Zr2TiCo3Cu6 (Cmmm)

This crystal was built from ZrCoCu2 (I4/mmm) by replacing 33.3% of the Zr by Ti in an ordered pattern, then rearranging the Ti and Zr atoms into a pattern of space group Cmmm.

Method
The geometry is from r2SCAN (our DFT code, 500 eV cutoff) under symmetry constraints. Single-point runs followed with the hybrid HSE06 (our DFT code). Values from PBEsol (our DFT code) follow a separate relaxation.

Computing times, on virtual CPUs of a shared AMD EPYC server
Method | k-points | One run
r2SCAN (our DFT code) | 7×5×5 | 3.3 min on 2 CPUs
r2SCAN (VASP) | 7×5×5 | not given
PBEsol (our DFT code) | 7×5×5 | 2.1 min on 2 CPUs
r2SCAN+rVV10 (our DFT code) | 7×5×5 | 2.7 min on 2 CPUs
MS-PBEl (VASP) | 7×5×5 | not given
HSE06 (our DFT code) | 7×5×5 | 2.1 min on 16 CPUs
One run is the wall time to compute the 24-atom cell from scratch, at fixed geometry with those k-points, plus any analysis of its bands, orbitals and charges, which differs between methods.

The properties listed below are for a state with no moment on Co. HSE06 tends to make a metal's bands too wide and its moments too large, so a GGA is often nearer to measurement. The density of states is a broadened average over interpolated bands, and can be 20% or more from the value at the Fermi level itself. The k-mesh alone can make changes of about 3% in the density of states, so its trend here is hardly resolved.

Structure
data_Zr2TiCo3Cu6
_symmetry_space_group_name_H-M 'Cmmm'
_symmetry_Int_Tables_number 65
_cell_length_a 8.211
_cell_length_b 15.034
_cell_length_c 5.034
_cell_angle_alpha 90
_cell_angle_beta 90
_cell_angle_gamma 90
loop_
_atom_site_label
_atom_site_fract_x
_atom_site_fract_y
_atom_site_fract_z
Co1 0 0.1717 0
Co2 0 0.3325 0.5
Co3 0 0 0.5
Co4 0 0.5 0
Cu1 0.2549 0.085 0.246
Cu2 0.25 0.25 0.2436
Ti1 0 0.333 0
Zr1 0 0.1669 0.5
Zr2 0 0 0
Zr3 0 0.5 0.5

Properties
Formation energy (eV/atom): r2SCAN gives −0.091, PBEsol gives −0.179
Volume per atom (Å³): r2SCAN gives 12.95, PBEsol gives 12.74
Density of states within 0.4 eV of E_F (states/eV per atom): r2SCAN gives 0.37, HSE06 gives 0.27, PBEsol gives 0.38

It has no band gap in r2SCAN. It has none in HSE06 either.

Stability
At 0 K, the machine-learned potential SevenNet-l3i5 finds almost no stiffness against one strain. In r2SCAN another ordering, of space group Cmcm, lies 3 meV/atom lower.